Relaxed structures: Cd2Os2O7

In Cd2Os2O7, every Os atom was replaced by Ru, Sb or Re. Each began in the structure of Cd2Os2O7, and the atoms and the lattice relaxed within its symmetry.

Cd2Os2O7 (Fd-3m), relaxed in PBEsol (Quantum ESPRESSO):
{"group": "Fd-3m", "origin": 2, "cell": {"a": 10.163}, "sites": [["Cd", "16d", 0, 0, 0.5], ["O", "8b", 0.125, 0.125, 0.625], ["O", "48f", 0.0678, 0.375, 0.375], ["Os", "16c", 0, 0, 0]]}

Cd2Re2O7 (Fd-3m), spin-polarized, relaxed in PBEsol (Quantum ESPRESSO):
{"group": "Fd-3m", "origin": 2, "cell": {"a": 10.24}, "sites": [["Cd", "16c", 0, 0, 0], ["O", "8a", 0.125, 0.125, 0.125], ["O", "48f", 0.0645, 0.375, 0.875], ["Re", "16d", 0, 0, 0.5]]}

Cd2Sb2O7 (Fd-3m), held on the lattice of Cd2Os2O7, relaxed in PBEsol (Quantum ESPRESSO):
{"group": "Fd-3m", "origin": 2, "cell": {"a": 10.163}, "sites": [["Cd", "16c", 0, 0, 0], ["O", "8a", 0.125, 0.125, 0.125], ["O", "48f", 0.0766, 0.375, 0.875], ["Sb", "16d", 0, 0, 0.5]]}
